Relaxed structures: CaAu6Zn6

One point defect at a time was put into CaAu6Zn6: Zn vacancy (site 1 of 2); Zn vacancy (site 2 of 2); Au vacancy (site 1 of 3). The perfect cell has 26 atoms. Its lattice was held, and the atoms relaxed.

CaAu6Zn6 (C2/m), relaxed in r2SCAN:
{"group": "C2/m", "cell": {"a": 10.383, "b": 9.305, "c": 5.176, "beta": 119.9}, "sites": [["Au", "4g", 0, 0.3432, 0], ["Au", "4h", 0, 0.1805, 0.5], ["Au", "4i", 0.1633, 0.5, 0.6624], ["Ca", "2a", 0, 0, 0], ["Zn", "4e", 0.25, 0.25, 0], ["Zn", "4f", 0.25, 0.25, 0.5], ["Zn", "4i", 0.2376, 0, 0.7383]]}

CaAu6Zn6 (C2/m), relaxed in PBEsol:
{"group": "C2/m", "cell": {"a": 10.333, "b": 9.206, "c": 5.117, "beta": 119.68}, "sites": [["Au", "4g", 0, 0.3448, 0], ["Au", "4h", 0, 0.1837, 0.5], ["Au", "4i", 0.1601, 0.5, 0.6609], ["Ca", "2a", 0, 0, 0], ["Zn", "4e", 0.25, 0.25, 0], ["Zn", "4f", 0.25, 0.25, 0.5], ["Zn", "4i", 0.2347, 0, 0.7339]]}

A neutral Zn vacancy (site 1 of 2) in CaAu6Zn6 (C2/m), 26-atom cell, relaxed in r2SCAN:
25
Lattice="-2.5878 4.5007 4.6524 2.5878 -4.5007 4.6524 7.7633 4.5007 4.6524" pbc="T T T"
Zn -1.27 2.25 2.453
Zn 1.252 2.275 2.464
Au 2.596 -1.49 4.652
Au 2.598 1.46 4.652
Zn 5.188 2.355 4.652
Ca -2.523 4.475 4.652
Ca 2.518 4.477 4.652
Au 5.191 -0.022 6.115
Au 5.194 4.51 6.312
Au -0.025 4.537 6.441
Zn 1.252 2.275 6.841
Zn -1.27 2.25 6.851
Zn 6.475 -2.232 6.974
Zn 6.475 2.24 6.99
Zn 3.887 2.269 6.984
Au 2.563 0.036 7.516
Au 7.782 0.009 7.646
Au 2.603 4.478 7.842
Au 7.74 4.514 7.87
Zn 2.557 2.097 9.305
Zn 7.807 2.141 9.305
Au 5.182 3.012 9.305
Au 5.173 5.948 9.305
Au 7.74 4.514 10.739
Zn 6.475 2.24 11.619

A neutral Zn vacancy (site 1 of 2) in CaAu6Zn6 (C2/m), 26-atom cell, relaxed in PBEsol:
25
Lattice="-2.5585 4.4886 4.6029 2.5585 -4.4886 4.6029 7.6756 4.4886 4.6029" pbc="T T T"
Zn -1.256 2.25 2.433
Zn 1.24 2.273 2.444
Au 2.561 -1.458 4.603
Au 2.573 1.421 4.603
Zn 5.128 2.377 4.603
Ca -2.505 4.463 4.603
Ca 2.502 4.467 4.603
Au 5.126 -0.023 6.038
Au 5.136 4.499 6.284
Au -0.024 4.527 6.384
Zn -1.256 2.25 6.773
Zn 1.24 2.273 6.762
Zn 6.401 -2.228 6.9
Zn 6.403 2.236 6.914
Zn 3.842 2.261 6.909
Zn 3.845 6.724 6.895
Au 2.534 0.039 7.424
Au 7.695 0.01 7.524
Au 2.567 4.466 7.771
Au 7.661 4.501 7.798
Zn 2.522 2.075 9.206
Zn 7.718 2.108 9.206
Au 5.126 3.032 9.206
Au 5.109 5.897 9.206
Au 7.661 4.501 10.613

A neutral Zn vacancy (site 2 of 2) in CaAu6Zn6 (C2/m), 26-atom cell, relaxed in r2SCAN:
25
Lattice="-2.5878 4.5007 4.6524 2.5878 -4.5007 4.6524 7.7633 4.5007 4.6524" pbc="T T T"
Zn 3.684 2.273 2.411
Au 0.052 0 3.172
Zn 0.096 2.348 4.544
Au 2.571 -1.457 4.601
Au 2.605 1.457 4.704
Zn 5.174 2.394 4.657
Ca 2.571 4.514 4.673
Au 0.015 -0.015 6.093
Au 5.123 0 6.132
Au -0.023 4.527 6.346
Au 5.197 4.517 6.373
Zn 1.491 -2.273 6.894
Zn 1.294 2.25 6.979
Zn 6.469 2.25 6.979
Zn 3.882 6.751 6.979
Zn 3.884 2.275 7.06
Au 2.61 -0.026 7.611
Au 7.742 -0.016 7.584
Au 2.573 4.516 7.864
Au 5.195 5.978 9.238
Ca 0.017 -0.013 9.284
Zn 7.765 2.107 9.3
Zn 2.492 2.153 9.413
Au 5.156 3.024 9.371
Zn 6.467 6.726 11.549

A neutral Zn vacancy (site 2 of 2) in CaAu6Zn6 (C2/m), 26-atom cell, relaxed in PBEsol:
25
Lattice="-2.5585 4.4886 4.6029 2.5585 -4.4886 4.6029 7.6756 4.4886 4.6029" pbc="T T T"
Zn 3.635 2.274 2.387
Au 0.052 0.001 3.158
Zn 0.099 2.371 4.5
Au 2.544 -1.424 4.555
Zn 5.117 2.411 4.609
Ca 2.543 4.506 4.623
Au 2.573 1.424 4.651
Au 0.015 -0.019 6.018
Au 5.065 -0.001 6.048
Au -0.023 4.514 6.312
Au 5.14 4.506 6.338
Zn 1.482 -2.274 6.819
Zn 1.279 2.244 6.904
Zn 6.396 2.244 6.904
Zn 3.838 6.733 6.904
Zn 3.839 2.268 6.981
Au 2.582 -0.025 7.497
Au 7.653 -0.018 7.471
Au 2.544 4.507 7.791
Au 5.143 5.932 9.139
Ca 0.016 -0.018 9.185
Zn 7.676 2.078 9.2
Zn 2.46 2.118 9.309
Au 5.091 3.046 9.273
Zn 6.395 6.709 11.431

A neutral Au vacancy (site 1 of 3) in CaAu6Zn6 (C2/m), 26-atom cell, relaxed in r2SCAN:
25
Lattice="-2.5878 4.5007 4.6524 2.5878 -4.5007 4.6524 7.7633 4.5007 4.6524" pbc="T T T"
Zn -1.299 2.258 2.341
Zn 1.298 2.254 2.336
Zn 3.889 2.252 2.334
Au 0.027 -0.012 3.191
Ca 2.591 -4.479 4.652
Au 2.594 1.422 4.652
Zn 0.006 2.337 4.652
Zn 5.172 2.347 4.652
Ca 2.588 4.477 4.652
Au 0.027 -0.012 6.114
Au 5.15 -0.027 6.11
Au -0.007 4.494 6.327
Au 5.185 4.521 6.317
Zn -1.299 2.258 6.964
Zn 1.298 2.254 6.968
Zn 3.889 2.252 6.97
Zn 6.459 2.255 6.976
Au 2.581 -0.007 7.63
Au 7.773 0.02 7.64
Au 2.563 4.474 7.848
Zn 2.597 2.175 9.305
Zn 7.749 2.187 9.305
Au 5.177 3.023 9.305
Au 5.165 5.97 9.305
Zn 6.459 2.255 11.633

A neutral Au vacancy (site 1 of 3) in CaAu6Zn6 (C2/m), 26-atom cell, relaxed in PBEsol:
25
Lattice="-2.5585 4.4886 4.6029 2.5585 -4.4886 4.6029 7.6756 4.4886 4.6029" pbc="T T T"
Zn 1.274 -2.229 2.292
Zn 3.844 2.245 2.312
Zn 1.285 2.252 2.312
Au 0.017 -0.004 3.17
Ca 2.563 -4.479 4.603
Au 2.565 1.364 4.603
Zn 0.007 2.356 4.603
Zn 5.112 2.362 4.603
Ca 2.556 4.46 4.603
Au 0.017 -0.004 6.036
Au 5.103 -0.023 6.034
Au -0.006 4.485 6.289
Au 5.125 4.511 6.273
Zn 1.274 -2.229 6.914
Zn 3.844 2.245 6.894
Zn 1.285 2.252 6.894
Zn 6.388 2.254 6.901
Au 2.553 -0.004 7.52
Au 7.684 0.022 7.536
Au 2.544 4.466 7.774
Zn 2.566 2.152 9.206
Zn 7.661 2.161 9.206
Au 5.116 3.046 9.206
Au 5.108 5.919 9.206
Zn 6.388 2.254 11.51
